Orthorhombic Eu2Sr3Sn2As6 from first principles

The starting structure is that of Sr5Sn2As6 (Pbam), with the Sr on one of its sites replaced by Eu.

VASP relaxed the atoms and the lattice in PBE+U, with PBE PAW potentials (As, Sr_sv, Sn_d, Eu), a 520 eV cutoff, Gaussian smearing of 0.1 eV, U = 6 eV on Eu f and 2×2×6 k-points along the computed cell's own vectors. The spins are collinear and spin–orbit coupling is left out, so no moment has an orbital part. An atom's moment is the part within a sphere round it, so the atoms' moments needn't add up to the cell's. In a test, a search of spin orders like the one below ended with antiparallel spins for three in four known antiferromagnets, and with parallel ones for seven in eight ferromagnets.

Computing times, on virtual CPUs of a shared Intel Xeon server
Method | k-points | Work | Runs | Total CPU time
PBE+U (VASP) | 2×2×6 | 1 cell of 26 atoms, relaxed | 5 | 36 h
A total includes any relaxation, mostly from another method's geometry, and further runs for band edges, spin states, other properties or references, whose cells and meshes can differ.

The PBE+U formation energy is against the pure elements, each relaxed by the same method, and has no fitted corrections. In a test on known compounds, such values lay typically 0.05 eV per atom from measured enthalpies, and over 0.18 in one case of ten. It doesn't show whether the crystal is stable against other compounds.

The crystal is orthorhombic, Pbam (No. 55), with a = 12.591 Å, b = 14.109 Å, c = 4.309 Å. These and the sites are of the conventional cell, and the computed one has 26 atoms.

Element | Site | Position | Spin moment in PBE+U (μB)
As | 4h | 0.0767, 0.3984, 1/2 | −0.02
As | 4h | 0.1687, 0.0802, 1/2 | −0.02
As | 4g | 0.3700, 0.3021, 0 | −0.02
Sr | 4g | 0.3675, 0.0677, 0 | 0.00
Sr | 2a | 0, 0, 0 | 0.00
Sn | 4h | 0.2874, 0.3946, 1/2 | 0.00
Eu | 4g | 0.1225, 0.2448, 0 | 6.73

Property | Method and value
Net spin moment of the 26-atom cell | PBE+U gives 27.92 μB
Formation energy | PBE+U gives −0.902 eV/atom
Volume | PBE+U gives 29.44 Å³ per atom

In PBE+U the state given has parallel spins, and no gap or one of under 0.1 eV. Its spins started with sizes of 7 μB on Eu. The crystal was first relaxed from a start with parallel spins, and two other patterns of signs were then tried at that geometry. The first state is the one given. The nearest other had antiparallel spins that cancel, and lay within 1 meV per atom of Eu of it, above or below. So small a difference leaves the true order open. The relaxation kept the symmetry of the atoms and their starting spins. Any distortions of under 0.02 Å were then averaged out.